Relaxed structures: K2ClI

Films of K2ClI with (11-20) faces were cut to different thicknesses. Each has the bulk's composition, and bare surfaces. Indices refer to the conventional cell of the ordered crystal (R-3m). The in-plane lattice was held at the bulk's, and all atoms relaxed.

K2ClI (R-3m), relaxed in LDA (Quantum ESPRESSO):
{"group": "R-3m", "cell": {"a": 4.521, "c": 22.402}, "sites": [["Cl", "3a", 0, 0, 0], ["I", "3b", 0, 0, 0.5], ["K", "6c", 0, 0, 0.2604]]}

K2ClI (R-3m), relaxed in WC (SIESTA):
{"group": "R-3m", "cell": {"a": 4.664, "c": 23.301}, "sites": [["Cl", "3a", 0, 0, 0], ["I", "3b", 0, 0, 0.5], ["K", "6c", 0, 0, 0.2596]]}

The (11-20) surface of K2ClI (R-3m), 4.5 Å film, relaxed in LDA (Quantum ESPRESSO):
8
Lattice="7.9103 -0.0017 0 -2.5824 7.3927 0 0 0 15.2716" pbc="T T F"
I 3.955 -0.001 6.206
K 1.161 1.993 6.668
K 4.167 5.398 6.668
Cl -1.291 3.696 6.85
Cl 0 0 8.422
K 5.458 1.702 8.604
K -0.131 5.689 8.604
I 2.664 3.696 9.066

The (11-20) surface of K2ClI (R-3m), 4.5 Å film, relaxed in WC (SIESTA):
8
Lattice="8.2203 0.0189 0 -2.6643 7.6272 0 0 0 15.2716" pbc="T T F"
I 4.11 0.009 6.164
K 1.211 2.065 6.702
K 4.345 5.581 6.702
Cl -1.332 3.814 6.832
Cl 0 0 8.44
K 5.678 1.768 8.569
K -0.122 5.878 8.569
I 2.778 3.823 9.108

The (11-20) surface of K2ClI (R-3m), 6.8 Å film, relaxed in LDA (Quantum ESPRESSO):
12
Lattice="7.9103 -0.0017 0 -2.5824 7.3927 0 0 0 17.5432" pbc="T T F"
I 3.955 -0.001 6.278
K 1.04 1.868 6.587
K 4.288 5.523 6.587
Cl -1.291 3.696 6.763
Cl 0 0 8.772
K 5.421 1.804 8.772
I 2.664 3.696 8.772
K -0.093 5.587 8.772
Cl -1.291 3.696 10.78
K 1.04 1.868 10.957
K 4.288 5.523 10.957
I 3.955 -0.001 11.266

The (11-20) surface of K2ClI (R-3m), 6.8 Å film, relaxed in WC (SIESTA):
12
Lattice="8.2203 0.0189 0 -2.6643 7.6272 0 0 0 17.5432" pbc="T T F"
I 4.11 0.009 6.22
K 1.079 1.954 6.562
K 4.477 5.692 6.562
Cl -1.332 3.814 6.719
Cl 0 0 8.772
K 5.623 1.878 8.772
I 2.778 3.823 8.772
K -0.067 5.769 8.772
Cl -1.332 3.814 10.824
K 1.079 1.954 10.981
K 4.477 5.692 10.981
I 4.11 0.009 11.324

The (11-20) surface of K2ClI (R-3m), 9.1 Å film, relaxed in LDA (Quantum ESPRESSO):
16
Lattice="7.9103 -0.0017 0 -2.5824 7.3927 0 0 0 19.8148" pbc="T T F"
I 3.955 -0.001 6.296
K 1.072 1.854 6.594
K 4.256 5.537 6.594
Cl -1.291 3.696 6.718
Cl 0 0 8.728
K 5.479 1.852 8.708
K -0.152 5.539 8.708
I 2.664 3.696 8.773
I 3.955 -0.001 11.042
K 1.14 1.843 11.107
Cl -1.291 3.696 11.087
K 4.188 5.548 11.107
Cl 0 0 13.097
K 5.547 1.84 13.221
K -0.219 5.551 13.221
I 2.664 3.696 13.519

The (11-20) surface of K2ClI (R-3m), 9.1 Å film, relaxed in WC (SIESTA):
16
Lattice="8.2203 0.0189 0 -2.6643 7.6272 0 0 0 19.8148" pbc="T T F"
I 4.11 0.009 6.168
K 1.134 1.942 6.55
K 4.422 5.704 6.55
Cl -1.332 3.814 6.641
K 5.683 1.907 8.622
K -0.127 5.739 8.622
Cl 0 0 8.653
I 2.778 3.823 8.776
I 4.11 0.009 11.038
K 1.206 1.925 11.192
Cl -1.332 3.814 11.162
K 4.35 5.721 11.192
Cl 0 0 13.174
K 5.754 1.89 13.265
K -0.198 5.756 13.265
I 2.778 3.823 13.647

The (11-20) surface of K2ClI (R-3m), 11.4 Å film, relaxed in LDA (Quantum ESPRESSO):
20
Lattice="7.9103 -0.0017 0 -2.5824 7.3927 0 0 0 22.0865" pbc="T T F"
I 3.955 -0.001 6.293
K 1.082 1.871 6.594
K 4.246 5.52 6.594
Cl -1.291 3.696 6.717
Cl 0 0 8.722
K 5.464 1.865 8.721
K -0.136 5.526 8.721
I 2.664 3.696 8.808
I 3.955 -0.001 11.043
K 1.057 1.767 11.043
Cl -1.291 3.696 11.043
K 4.271 5.624 11.043
I 2.664 3.696 13.278
Cl 0 0 13.364
K 5.464 1.865 13.366
K -0.136 5.526 13.366
Cl -1.291 3.696 15.37
K 1.082 1.871 15.492
K 4.246 5.52 15.492
I 3.955 -0.001 15.793

The (11-20) surface of K2ClI (R-3m), 11.4 Å film, relaxed in WC (SIESTA):
20
Lattice="8.2203 0.0189 0 -2.6643 7.6272 0 0 0 22.0865" pbc="T T F"
I 4.11 0.009 6.159
K 1.133 1.954 6.518
K 4.423 5.692 6.518
Cl -1.332 3.814 6.625
Cl 0 0 8.648
K 5.659 1.93 8.639
K -0.103 5.716 8.639
I 2.778 3.823 8.762
I 4.11 0.009 11.043
K 1.106 1.841 11.043
Cl -1.332 3.814 11.043
K 4.45 5.805 11.043
I 2.778 3.823 13.325
Cl 0 0 13.438
K 5.659 1.93 13.448
K -0.103 5.716 13.448
Cl -1.332 3.814 15.462
K 1.133 1.954 15.569
K 4.423 5.692 15.569
I 4.11 0.009 15.927
